Relaxed structures: AgCNS

In AgCNS, a fraction x of the S atoms was replaced by Te. Every composition used one cell of 16 atoms with 4 of these sites, and the atoms and the lattice relaxed.

Ag4C4N4TeS3 (Pm), relaxed in PBEsol (VASP):
{"group": "Pm", "cell": {"a": 7.071, "b": 4.245, "c": 11.294, "beta": 91.54}, "sites": [["Ag", "1a", 0.1856, 0, 0.8481], ["Ag", "1a", 0.8048, 0, 0.1669], ["Ag", "1b", 0.3116, 0.5, 0.3475], ["Ag", "1b", 0.7147, 0.5, 0.6449], ["C", "1a", 0.3337, 0, 0.1257], ["C", "1a", 0.6683, 0, 0.8889], ["C", "1b", 0.1564, 0.5, 0.6211], ["C", "1b", 0.8463, 0.5, 0.3717], ["N", "1a", 0.2477, 0, 0.035], ["N", "1a", 0.7504, 0, 0.9804], ["N", "1b", 0.2388, 0.5, 0.5318], ["N", "1b", 0.7611, 0.5, 0.4597], ["S", "1a", 0.4522, 0, 0.2543], ["S", "1b", 0.0432, 0.5, 0.7473], ["S", "1b", 0.9603, 0.5, 0.246], ["Te", "1a", 0.5249, 0, 0.7307]]}

Ag2C2N2TeS (Pmn21), relaxed in PBEsol (VASP):
{"group": "Pmn2_1", "cell": {"a": 4.39, "b": 7.251, "c": 11.423}, "sites": [["Ag", "2a", 0, 0.5207, 0.8378], ["Ag", "2a", 0, 0.9469, 0.1543], ["C", "2a", 0, 0.0821, 0.8779], ["C", "2a", 0, 0.4097, 0.1147], ["N", "2a", 0, 0.0012, 0.9674], ["N", "2a", 0, 0.4853, 0.0241], ["S", "2a", 0, 0.1927, 0.751], ["Te", "2a", 0, 0.2822, 0.2727]]}
